Tl2FeF5 (C2/c)

The starting structure is that of Li2MnF5 (C2/c), with Mn replaced by Fe, and Li replaced by Tl.

VASP relaxed the atoms and the lattice in PBE+U, with PBE PAW potentials (F, Fe_pv, Tl_d), a 520 eV cutoff, Gaussian smearing of 0.05 eV, U = 5.3 eV on Fe d and 4×4×3 k-points along the computed cell's own vectors. r2SCAN was run once at that geometry, with no U, from the same starting spins. The spins are collinear and spin–orbit coupling is left out, so no moment has an orbital part. An atom's moment is the part within a sphere round it, so the atoms' moments needn't add up to the cell's. In a test, such moments on V to Ni lay typically 0.2 to 0.4 μB from measured ordered moments. In a test, a search of spin orders like the one below ended with antiparallel spins for three in four known antiferromagnets, and with parallel ones for seven in eight ferromagnets.

Computing times, on virtual CPUs of a shared server
Method | k-points | Work | Runs | Total CPU time
PBE+U (VASP) | 4×4×3 | 1 cell of 16 atoms, relaxed | 9 | 2.6 h
r2SCAN (VASP) | 4×4×3 | 1 cell of 16 atoms, fixed geometry | 1 | 87 min
A total includes any relaxation, mostly from another method's geometry, and further runs for band edges, spin states, other properties or references, whose cells and meshes can differ.

The atoms moved far, or the cell changed much in shape, as it relaxed. So its bonds may not be those of the starting structure. The relaxed crystal lies within 0.1 Å of the higher symmetry Immm. In a test of crystals so near a higher symmetry, about one in twenty had stopped over 1 meV per atom short of its minimum. The PBE+U formation energy is against the pure elements, each relaxed by the same method but with no U on Fe. It includes the fitted corrections of Wang et al. (2021) that the Materials Project uses: −0.462 eV for each F and −2.256 eV for each Fe. In a test on known compounds, such values lay typically 0.05 eV per atom from measured enthalpies, and over 0.18 in one case of ten. It doesn't show whether the crystal is stable against other compounds.

Net spin moment of the 16-atom cell: PBE+U gives 0.00 μB, r2SCAN gives 0.00 μB
Formation energy: PBE+U gives −2.399 eV/atom
Volume: PBE+U gives 18.77 Å³ per atom

In PBE+U the state given has antiparallel spins that cancel, and a gap at the computed k-points. Its spins started with sizes of 5 μB on Fe. The crystal was first relaxed from a start with parallel spins, and one other pattern of signs was then tried at that geometry. That lay 39 meV per atom of Fe below the first state, so it was relaxed in its turn and is the one given. The first had parallel spins, with a net moment of 10.00 μB for this cell. An order that wasn't tried may lie lower. The relaxation kept the symmetry of the atoms and their starting spins. Any distortions of under 0.02 Å were then averaged out.

The crystal is monoclinic (C2/c). Its 16-atom cell in JSON:
{"lattice_angstrom": [[6.0199, -3.2748, 0.2563], [6.0199, 3.2748, 0.2563], [-3.0264, 0.0, 7.4901]], "species": ["F", "F", "F", "F", "F", "F", "F", "F", "F", "F", "Fe", "Fe", "Tl", "Tl", "Tl", "Tl"], "fractional": [[0.9957, 0.0043, 0.75], [0.0043, 0.9957, 0.25], [0.3307, 0.9161, 0.0597], [0.0839, 0.6693, 0.4403], [0.6693, 0.0839, 0.9403], [0.9161, 0.3307, 0.5597], [0.9144, 0.3312, 0.0633], [0.6688, 0.0856, 0.4367], [0.0856, 0.6688, 0.9367], [0.3312, 0.9144, 0.5633], [0.0, 0.0, 0.5], [0.0, 0.0, 0.0], [0.6641, 0.6663, 0.3326], [0.6663, 0.6641, 0.8326], [0.3359, 0.3337, 0.6674], [0.3337, 0.3359, 0.1674]]}

Spin moments in μB, in the same order of atoms:
PBE+U: 0.00 0.00 −0.08 0.08 −0.08 0.08 −0.08 0.08 −0.08 0.08 4.41 −4.41 0.00 0.00 0.00 0.00
r2SCAN: 0.00 0.00 −0.10 0.10 −0.10 0.10 −0.10 0.10 −0.10 0.10 4.26 −4.26 0.00 0.00 0.00 0.00